Relaxed structures: Hf4C3N

In Hf4C3N, every Hf atom was replaced by Ti, Zr, Nb or Ta. Each began in the structure of Hf4C3N, and the atoms and the lattice relaxed within its symmetry.

Hf4C3N (Pm-3m), relaxed in PBE (VASP):
{"group": "Pm-3m", "cell": {"a": 4.619}, "sites": [["C", "3d", 0, 0, 0.5], ["Hf", "1a", 0, 0, 0], ["Hf", "3c", 0, 0.5, 0.5], ["N", "1b", 0.5, 0.5, 0.5]]}

Ti4C3N (Pm-3m), relaxed in PBE (VASP):
{"group": "Pm-3m", "cell": {"a": 4.311}, "sites": [["C", "3d", 0, 0, 0.5], ["N", "1b", 0.5, 0.5, 0.5], ["Ti", "1a", 0, 0, 0], ["Ti", "3c", 0, 0.5, 0.5]]}

Zr4C3N (Pm-3m), relaxed in PBE (VASP):
{"group": "Pm-3m", "cell": {"a": 4.682}, "sites": [["C", "3d", 0, 0, 0.5], ["N", "1b", 0.5, 0.5, 0.5], ["Zr", "1a", 0, 0, 0], ["Zr", "3c", 0, 0.5, 0.5]]}

Nb4C3N (Pm-3m), relaxed in PBE (VASP):
{"group": "Pm-3m", "cell": {"a": 4.467}, "sites": [["C", "3d", 0, 0, 0.5], ["N", "1b", 0.5, 0.5, 0.5], ["Nb", "1a", 0, 0, 0], ["Nb", "3c", 0, 0.5, 0.5]]}

Ta4C3N (Pm-3m), relaxed in PBE (VASP):
{"group": "Pm-3m", "cell": {"a": 4.464}, "sites": [["C", "3d", 0, 0, 0.5], ["N", "1b", 0.5, 0.5, 0.5], ["Ta", "1a", 0, 0, 0], ["Ta", "3c", 0, 0.5, 0.5]]}

Ta4C3N (Pm-3m), relaxed in PBEsol (Quantum ESPRESSO):
{"group": "Pm-3m", "cell": {"a": 4.423}, "sites": [["C", "3d", 0, 0, 0.5], ["N", "1b", 0.5, 0.5, 0.5], ["Ta", "1a", 0, 0, 0], ["Ta", "3c", 0, 0.5, 0.5]]}

Ta4C3N (Pm-3m), relaxed in r2SCAN (VASP):
{"group": "Pm-3m", "cell": {"a": 4.452}, "sites": [["C", "3d", 0, 0, 0.5], ["N", "1b", 0.5, 0.5, 0.5], ["Ta", "1a", 0, 0, 0], ["Ta", "3c", 0, 0.5, 0.5]]}

Ti4C3N (Pm-3m), held on the lattice of Hf4C3N, relaxed in PBE (VASP):
{"group": "Pm-3m", "cell": {"a": 4.619}, "sites": [["C", "3d", 0, 0, 0.5], ["N", "1b", 0.5, 0.5, 0.5], ["Ti", "1a", 0, 0, 0], ["Ti", "3c", 0, 0.5, 0.5]]}

Ti4C3N (Pm-3m), held on the lattice of Hf4C3N, relaxed in PBEsol (Quantum ESPRESSO):
{"group": "Pm-3m", "cell": {"a": 4.583}, "sites": [["C", "3d", 0, 0, 0.5], ["N", "1b", 0.5, 0.5, 0.5], ["Ti", "1a", 0, 0, 0], ["Ti", "3c", 0, 0.5, 0.5]]}
